Relaxed structures: V3S4

The amount of Br in V3S4 was varied, by putting it in place of one S atom (4-fold site) in cells of 28 and 14 atoms. In each cell the atoms and the lattice relaxed.

Br substituting for S (4-fold site) in V3S4 (P63/m), 6.25% Br, relaxed in r2SCAN:
28
Lattice="0 0 6.466 9.1129 -0.0959 0 -4.6392 8.0017 0" pbc="T T T"
S 6.293 0.375 0.808
V 4.039 0.784 0.808
Br 1.593 2.162 0.808
V 6.321 2.927 0.808
V 3.318 4.051 0.808
S 5.579 5.12 0.808
S -0.025 5.274 0.808
S 4.506 2.591 2.401
V -1.888 5.012 2.414
S 2.691 5.596 2.424
V 0.596 7.068 2.379
S -1.673 7.527 2.422
S -1.164 2.82 2.455
V 1.14 3.898 2.576
S 6.207 0.373 4.041
V 3.956 0.858 4.041
S 1.795 2.274 4.041
V 6.296 2.922 4.041
V 3.295 4.049 4.041
S 5.589 5.127 4.041
S -0.043 5.357 4.041
V 1.14 3.898 5.506
S -1.164 2.82 5.628
S 4.506 2.591 5.681
V -1.888 5.012 5.668
S 2.691 5.596 5.658
V 0.596 7.068 5.704
S -1.673 7.527 5.66

Br substituting for S (4-fold site) in V3S4 (P63/m), 6.25% Br, relaxed in PBEsol:
28
Lattice="0 0 6.3976 8.9796 -0.0716 0 -4.5516 7.8482 0" pbc="T T T"
S 6.187 0.379 0.8
V 3.959 0.829 0.8
Br 1.576 2.124 0.8
V 6.213 2.849 0.8
V 3.326 3.972 0.8
S 5.506 5.044 0.8
S -0.007 5.167 0.8
S 4.449 2.563 2.378
S -1.132 2.75 2.429
V -1.822 4.947 2.388
S 2.668 5.513 2.4
V 0.619 6.894 2.372
S -1.636 7.394 2.396
V 1.088 3.849 2.533
S 6.121 0.386 3.999
V 3.881 0.896 3.999
S 1.781 2.247 3.999
V 6.188 2.854 3.999
V 3.315 3.983 3.999
S 5.517 5.06 3.999
S -0.042 5.262 3.999
V 1.088 3.849 5.464
S 4.449 2.563 5.619
S -1.132 2.75 5.568
V -1.822 4.947 5.609
S 2.668 5.513 5.597
V 0.619 6.894 5.625
S -1.636 7.394 5.601

Br substituting for S (4-fold site) in V3S4 (P63/m), 6.25% Br, relaxed in HSE06:
28
Lattice="0 0 6.3612 9.1157 -0.0943 0 -4.6396 7.9632 0" pbc="T T T"
S 6.286 0.384 0.795
V 4.042 0.765 0.795
Br 1.602 2.133 0.795
V 6.365 2.953 0.795
V 3.261 4.033 0.795
S 5.552 5.1 0.795
S -0.032 5.256 0.795
S 4.52 2.581 2.364
S -1.131 2.802 2.418
V -1.917 4.951 2.377
S 2.675 5.584 2.389
V 0.567 7.068 2.368
S -1.688 7.476 2.383
V 1.187 3.87 2.541
S 6.239 0.397 3.976
V 3.991 0.813 3.976
S 1.823 2.241 3.976
V 6.333 2.958 3.976
V 3.261 4.024 3.976
S 5.563 5.116 3.976
S -0.05 5.329 3.976
V 1.187 3.87 5.411
S -1.131 2.802 5.533
S 4.52 2.581 5.587
V -1.917 4.951 5.575
S 2.675 5.584 5.562
V 0.567 7.068 5.583
S -1.688 7.476 5.569

Br substituting for S (4-fold site) in V3S4 (P63/m), 12.5% Br, relaxed in r2SCAN:
14
Lattice="0 0 3.2235 9.1586 -0.1733 0 -4.7287 8.1116 0" pbc="T T T"
S 6.339 0.343 0.806
V 4.091 0.745 0.806
Br 1.581 2.124 0.806
V 6.316 2.931 0.806
V 3.248 4.058 0.806
S 5.548 5.112 0.806
S -0.07 5.388 0.806
S 4.491 2.561 2.418
S -1.209 2.905 2.418
V 1.095 3.972 2.418
V -1.97 5.078 2.418
S 2.677 5.621 2.418
V 0.575 7.144 2.418
S -1.702 7.587 2.418

Br substituting for S (4-fold site) in V3S4 (P63/m), 12.5% Br, relaxed in PBEsol:
14
Lattice="0 0 3.2003 9.0035 -0.1455 0 -4.6276 7.9254 0" pbc="T T T"
S 6.206 0.348 0.8
V 3.99 0.805 0.8
Br 1.563 2.085 0.8
V 6.185 2.829 0.8
V 3.269 3.974 0.8
S 5.474 5.02 0.8
S -0.06 5.26 0.8
S 4.422 2.534 2.4
S -1.181 2.812 2.4
V 1.037 3.918 2.4
V -1.886 4.999 2.4
S 2.657 5.527 2.4
V 0.606 6.918 2.4
S -1.651 7.432 2.4

Br substituting for S (4-fold site) in V3S4 (P63/m), 12.5% Br, relaxed in HSE06:
14
Lattice="0 0 3.1759 9.1336 -0.1476 0 -4.6938 8.0757 0" pbc="T T T"
S 6.328 0.377 0.794
V 4.086 0.729 0.794
Br 1.596 2.113 0.794
V 6.335 2.988 0.794
V 3.226 4.039 0.794
S 5.525 5.126 0.794
S -0.057 5.373 0.794
S 4.494 2.575 2.382
S -1.169 2.886 2.382
V 1.132 3.953 2.382
V -1.968 5.02 2.382
S 2.668 5.605 2.382
V 0.573 7.166 2.382
S -1.689 7.546 2.382
